ScMnTiSi2 (C2/m)

ScMnTiSi2 was built from ScCoTiSi2 (C2/m) by replacing Co by Mn.

How was it computed?
Structure relaxed by r2SCAN in the program VASP. Relaxed separately: PBEsol (Quantum ESPRESSO) and the machine-learned potential PET-OMat-S.

Computing times, on virtual CPUs of a shared Intel Xeon server
Method | k-points | One run
r2SCAN (VASP) | 9×9×4 | not given
r2SCAN (GPAW) | 9×9×4 | 16 min on 8 CPUs
PBEsol (Quantum ESPRESSO) | 9×9×4 | not given
MS-B86bl (VASP) | 9×9×4 | not given
PET-OMat-S | n/a | under 1 s on 1 CPU
One run is the wall time to compute the 10-atom cell from scratch, at fixed geometry with those k-points, plus any analysis of its bands, orbitals and charges, which differs between methods.

The properties listed below are for a state with no moment on Mn. The formation energy's elemental references include antiferromagnetic fcc Mn. The density of states is a broadened average over interpolated bands, and can be 20% or more from the value at the Fermi level itself.

What does the calculation predict?
Property | Method and value
Formation energy (eV/atom) | r2SCAN gives −0.568, PBEsol gives −0.694, PET-OMat-S gives −0.640
Volume per atom (Å³) | r2SCAN gives 15.26, PBEsol gives 14.93, PET-OMat-S gives 15.43
Bulk modulus (GPa) | PET-OMat-S gives 121
Density of states at E_F (states/eV per atom) | r2SCAN gives 0.72, PBEsol gives 0.82

It has no band gap in r2SCAN, and the states at the Fermi level are mainly Mn d and Ti d.

What is known of its stability?
At 0 K, PET-OMat-S finds no imaginary vibration in a supercell of 40 atoms.

Where are the atoms?
data_ScMnTiSi2
_symmetry_space_group_name_H-M 'C2/m'
_symmetry_Int_Tables_number 12
_cell_length_a 9.59
_cell_length_b 3.912
_cell_length_c 9.298
_cell_angle_alpha 90
_cell_angle_beta 118.99
_cell_angle_gamma 90
loop_
_atom_site_label
_atom_site_fract_x
_atom_site_fract_y
_atom_site_fract_z
Si1 0.6499 0 0.0701
Si2 0.5213 0 0.3842
Sc1 0.0049 0 0.1764
Ti1 0.1747 0 0.6086
Mn1 0.2792 0 0.1362